BaCdCO3F2 (P63/m)

BaCdCO3F2 was built from BaZnCO3F2 (P63/m) by replacing Zn by Cd.

Structure relaxed by r2SCAN in our DFT code. Also run on that structure: the hybrid HSE06 (our DFT code). Relaxed separately: PBEsol (our DFT code).

Computing times, on virtual CPUs of a shared AMD EPYC server
Method | k-points | One run
r2SCAN (our DFT code) | 6×6×3 | 41 s on 1 CPU
PBEsol (our DFT code) | 6×6×3 | 34 s on 1 CPU
r2SCAN+D4 (our DFT code) | 6×6×3 | 29 s on 1 CPU
TASK (GPAW) | 6×6×3 | not given
HSE03 (VASP) | 4×4×2 | not given
HSE06 (our DFT code) | 4×4×2 | 26 s on 2 CPUs
HSE06+BSE (VASP) | 5×5×2 | not given
One run is the wall time to compute the 16-atom cell from scratch, at fixed geometry with those k-points, plus any analysis of its bands, orbitals and charges, which differs between methods. The time of a method with +BSE in its name includes its semilocal bands and screening, but not the run whose gap it borrows.

The formation energy's elemental references include diamond-cubic C. A static permittivity above about 25 can be sensitive to the pseudopotential for Ba. Programs then differ by 10 to 40%, and two that agree can share an error.

The crystal is hexagonal (P63/m). Its primitive cell in extended XYZ format, in Å:
16
Lattice="4.9652 0 0 -2.4826 4.3 0 0 0 10.0092" pbc="T T T"
C 2.483 1.433 2.502
C 0 2.867 7.507
O 1.468 0.647 2.502
O 1.015 3.653 7.507
O 0.174 1.595 7.507
O 2.309 2.705 2.502
O 3.671 0.948 2.502
O -1.188 3.352 7.507
F 0 2.867 0.329
F 2.483 1.433 9.68
F 2.483 1.433 5.334
F 0 2.867 4.675
Cd 0 2.867 2.502
Cd 2.483 1.433 7.507
Ba 0 0 0
Ba 0 0 5.005

Cd has 2 F at 2.17 and 6 O at 2.31 to 2.66 Å; C has 3 O at 1.28 Å.

Property | Method and value
Band gap (eV) | r2SCAN gives 4.32, HSE06 gives 5.51, PBEsol gives 3.65
Formation energy (eV/atom) | r2SCAN gives −2.503, PBEsol gives −2.311
Volume per atom (Å³) | r2SCAN gives 13.36, PBEsol gives 13.18
Mean static permittivity | r2SCAN gives 15.9, PBEsol gives 26.5
Bulk modulus (GPa) | PBEsol gives 62
Harmonic-mean electron mass (m_e) | r2SCAN gives 0.515, PBEsol gives 0.506

In r2SCAN the gap is indirect; the valence edge is mainly O p; the conduction edge is mainly Cd s and Ba s. Excitons were added by the Bethe-Salpeter equation (HSE06+BSE, in VASP), on PBEsol bands moved rigidly to the gap of HSE06. The equation's k-mesh and limited bands can put its refractive index 5% off, or 10% near the absorption edge. HSE06's gap is often 1 to 3 eV too narrow in a wide-gap crystal, and about 1 eV in a thin film, which puts the excitons too low by as much, and an index up to 15% too high. In HSE06+BSE, the mean refractive index at 589 nm is 1.78.

At 0 K, r2SCAN finds no imaginary vibration at the zone centre.